Relaxed structures: Nb2O5

Shear strain was applied to Nb2O5 between [010] and [001]. The strain is the decrease of the right angle between them, in hundredths of a radian. Only the atoms relaxed in the strained cells.

Nb2O5 (C2/m), +1.8% shear strain between [010] and [001], relaxed in r2SCAN (doubtful: two programs disagree under PBEsol):
{"group": "P-1", "cell": {"a": 3.824, "b": 3.983, "c": 6.725, "alpha": 90.38, "beta": 106.51, "gamma": 91.03}, "sites": [["Nb", "2i", 0.147, 0.0665, 0.2927], ["O", "1a", 0, 0, 0], ["O", "2i", 0.1514, 0.5121, 0.2974], ["O", "2i", 0.3149, 0.9959, 0.6303]]}

Nb2O5 (C2/m), +1.8% shear strain between [010] and [001], relaxed in PBEsol (doubtful: two programs disagree under PBEsol):
{"group": "P-1", "cell": {"a": 3.821, "b": 3.959, "c": 6.711, "alpha": 90.34, "beta": 106.53, "gamma": 91.03}, "sites": [["Nb", "2i", 0.1472, 0.0624, 0.2932], ["O", "1a", 0, 0, 0], ["O", "2i", 0.1512, 0.5133, 0.2977], ["O", "2i", 0.3149, 0.9962, 0.6303]]}

Nb2O5 (C2/m), +3.6% shear strain between [010] and [001], relaxed in r2SCAN (doubtful: two programs disagree under PBEsol):
{"group": "P-1", "cell": {"a": 3.825, "b": 3.983, "c": 6.725, "alpha": 90.09, "beta": 106.5, "gamma": 92.06}, "sites": [["Nb", "2i", 0.1476, 0.0666, 0.2927], ["O", "1a", 0, 0, 0], ["O", "2i", 0.1536, 0.5121, 0.2972], ["O", "2i", 0.3145, 0.9957, 0.6302]]}

Nb2O5 (C2/m), +3.6% shear strain between [010] and [001], relaxed in PBEsol (doubtful: two programs disagree under PBEsol):
{"group": "P-1", "cell": {"a": 3.821, "b": 3.959, "c": 6.711, "alpha": 90.05, "beta": 106.52, "gamma": 92.06}, "sites": [["Nb", "2i", 0.1478, 0.0626, 0.2933], ["O", "1a", 0, 0, 0], ["O", "2i", 0.1535, 0.5133, 0.2975], ["O", "2i", 0.3145, 0.9959, 0.6302]]}

Nb2O5 (C2/m), +5.4% shear strain between [010] and [001], relaxed in r2SCAN (doubtful: two programs disagree under PBEsol):
{"group": "P-1", "cell": {"a": 3.825, "b": 3.984, "c": 6.724, "alpha": 89.8, "beta": 73.51, "gamma": 86.91}, "sites": [["Nb", "2i", 0.1482, 0.9333, 0.7073], ["O", "1a", 0, 0, 0], ["O", "2i", 0.1556, 0.4878, 0.7031], ["O", "2i", 0.3142, 0.0048, 0.37]]}

Nb2O5 (C2/m), +5.4% shear strain between [010] and [001], relaxed in PBEsol (doubtful: two programs disagree under PBEsol):
{"group": "P-1", "cell": {"a": 3.822, "b": 3.96, "c": 6.711, "alpha": 89.75, "beta": 73.49, "gamma": 86.91}, "sites": [["Nb", "2i", 0.1484, 0.9372, 0.7067], ["O", "1a", 0, 0, 0], ["O", "2i", 0.1559, 0.4865, 0.703], ["O", "2i", 0.3141, 0.0046, 0.37]]}
